Relaxed structures: WMo3

Films of WMo3 with (110) faces were cut to different thicknesses. Each has the bulk's composition, and bare surfaces. The in-plane lattice was held at the bulk's, and all atoms relaxed.

The (110) surface of WMo3 (P4/mmm), 4.4 Å film, relaxed in PBEsol (VASP):
8
Lattice="6.2792 0 0 0 4.4355 0 0 0 15.2187" pbc="T T F"
Mo 0 0 6.643
W 3.14 0 6.641
Mo 1.572 2.218 6.573
Mo 4.707 2.218 6.573
Mo 1.572 0 8.646
Mo 4.707 0 8.646
Mo 0 2.218 8.576
W 3.14 2.218 8.578

The (110) surface of WMo3 (P4/mmm), 6.7 Å film, relaxed in PBEsol (VASP):
12
Lattice="6.2792 0 0 0 4.4355 0 0 0 17.4375" pbc="T T F"
Mo 0 0 6.577
W 3.14 0 6.604
Mo 1.577 2.218 6.566
Mo 4.703 2.218 6.566
Mo 1.565 0 8.719
Mo 4.714 0 8.719
Mo 0 2.218 8.719
W 3.14 2.218 8.719
W 3.14 0 10.833
Mo 0 0 10.86
Mo 1.577 2.218 10.872
Mo 4.703 2.218 10.872

The (110) surface of WMo3 (P4/mmm), 8.9 Å film, relaxed in PBEsol (VASP):
16
Lattice="6.2792 0 0 0 4.4355 0 0 0 19.6562" pbc="T T F"
Mo 0 0 6.572
W 3.14 0 6.596
Mo 1.578 2.218 6.569
Mo 4.701 2.218 6.569
Mo 1.565 0 8.717
Mo 4.714 0 8.717
Mo 0 2.218 8.707
W 3.14 2.218 8.712
Mo 0 0 10.949
W 3.14 0 10.944
Mo 1.565 2.218 10.94
Mo 4.714 2.218 10.94
Mo 1.578 0 13.087
Mo 4.701 0 13.087
Mo 0 2.218 13.085
W 3.14 2.218 13.06
